Relaxed structures: ZnCO3

In ZnCO3, one Zn atom in 8 was replaced by Ga or In. All runs used one cell of 40 atoms, in which the atoms and the lattice relaxed.

Ga substituting for Zn in ZnCO3 (R-3c), 1 in 8, relaxed in PBEsol (VASP):
{"group": "R-3", "cell": {"a": 9.345, "c": 15.015}, "sites": [["C", "6c", 0, 0, 0.2506], ["C", "18f", 0.0017, 0.5011, 0.248], ["Ga", "3a", 0, 0, 0], ["O", "18f", 0.0002, 0.6386, 0.2501], ["O", "18f", 0.0008, 0.8618, 0.7493], ["O", "18f", 0.0272, 0.1938, 0.583], ["O", "18f", 0.0288, 0.8331, 0.0867], ["Zn", "3b", 0, 0, 0.5], ["Zn", "9d", 0, 0.5, 0.5], ["Zn", "9e", 0, 0.5, 0]]}

In substituting for Zn in ZnCO3 (R-3c), 1 in 8, relaxed in PBEsol (VASP):
{"group": "R-3", "cell": {"a": 9.407, "c": 15.213}, "sites": [["C", "6c", 0, 0, 0.2529], ["C", "18f", 0.0066, 0.5011, 0.2457], ["In", "3a", 0, 0, 0], ["O", "18f", 0.0002, 0.6348, 0.2519], ["O", "18f", 0.0015, 0.8629, 0.7472], ["O", "18f", 0.0241, 0.1893, 0.5823], ["O", "18f", 0.0291, 0.8259, 0.0943], ["Zn", "3b", 0, 0, 0.5], ["Zn", "9d", 0, 0.5, 0.5], ["Zn", "9e", 0, 0.5, 0]]}
